Relaxed structures: WMo5

Films of WMo5 with (100) faces were cut to different thicknesses. Each has the bulk's composition, and bare surfaces. Indices refer to the conventional cell of the ordered crystal (P2/m). On the cubic axes of the simpler crystal in which Mo and W aren't told apart, (100) is of the type {111}. The in-plane lattice was held at the bulk's, and all atoms relaxed.

The (100) surface of WMo5 (P2/m), 8.2 Å film, relaxed in PBEsol (VASP):
18
Lattice="4.4366 0 0 0 7.6755 0 0 0 20.2573" pbc="T T F"
Mo 2.218 2.572 6.773
Mo 0 6.394 6.764
W 2.218 0.005 7.474
Mo 0 3.842 7.483
Mo 0 1.286 8.204
Mo 2.218 5.124 8.207
Mo 2.218 2.566 9.224
Mo 0 6.399 9.221
W 2.218 0.006 10.129
Mo 0 3.843 10.129
Mo 0 1.287 11.036
Mo 2.218 5.121 11.033
Mo 2.218 2.563 12.051
Mo 0 6.401 12.053
W 2.218 0.007 12.783
Mo 0 3.844 12.774
Mo 0 1.293 13.493
Mo 2.218 5.114 13.484

The (100) surface of WMo5 (P2/m), 10.9 Å film, relaxed in PBEsol (VASP):
24
Lattice="4.4366 0 0 0 7.6755 0 0 0 22.9742" pbc="T T F"
Mo 2.218 2.563 6.77
Mo 0 6.388 6.76
W 2.218 0.001 7.491
Mo 0 3.845 7.499
Mo 0 1.289 8.206
Mo 2.218 5.119 8.204
Mo 2.218 2.566 9.218
Mo 0 6.401 9.213
W 2.218 0.004 10.098
Mo 0 3.841 10.09
Mo 0 1.293 11.029
Mo 2.218 5.12 11.023
Mo 0 6.398 11.946
Mo 2.218 2.571 11.951
W 2.218 0.01 12.876
Mo 0 3.849 12.884
Mo 0 1.289 13.761
Mo 2.218 5.125 13.756
Mo 2.218 2.571 14.77
Mo 0 6.401 14.769
W 2.218 0.014 15.483
Mo 0 3.846 15.475
Mo 0 1.303 16.214
Mo 2.218 5.128 16.204
